Computed properties of W3VO8 (C2/m)

W3VO8 was built from Ti3VO8 (C2/m; itself made from TiO2 by substitution) by replacing Ti by W.

We optimised the atoms and lattice with plane-wave PBEsol in VASP, keeping the symmetry.

Computing times, on virtual CPUs of a shared server
Method | k-points | One run
PBEsol (VASP) | 6×6×7 | 2 min on 4 CPUs
SCAN (VASP) | 6×6×7 | 3.2 min on 8 CPUs
One run is the wall time to compute the 12-atom cell from scratch, at fixed geometry with those k-points, plus any analysis of its bands, orbitals and charges, which differs between methods.

The density of states is a broadened average over interpolated bands, and can be 20% or more from the value at the Fermi level itself.

The crystal is monoclinic, C2/m (No. 12), with a = 9.734 Å, b = 5.406 Å, c = 4.870 Å, β = 90.5°. Its sites are O 8j (0.393, 0.251, 0.287), 4i (0.641, 0, 0.217), 4i (0.141, 0, 0.219); W 2d (0, 1/2, 1/2), 4e (1/4, 1/4, 0); V 2c (0, 0, 1/2).

Property | PBEsol
Formation energy (eV/atom) | −2.102
Volume per atom (Å³) | 10.68
Density of states within 0.4 eV of E_F (states/eV per atom) | 0.44

It has no band gap in PBEsol, and the states at the Fermi level are mainly W d and V d. The machine-learned potential SevenNet-l3i5 has no result, as it relaxes the crystal to another structure.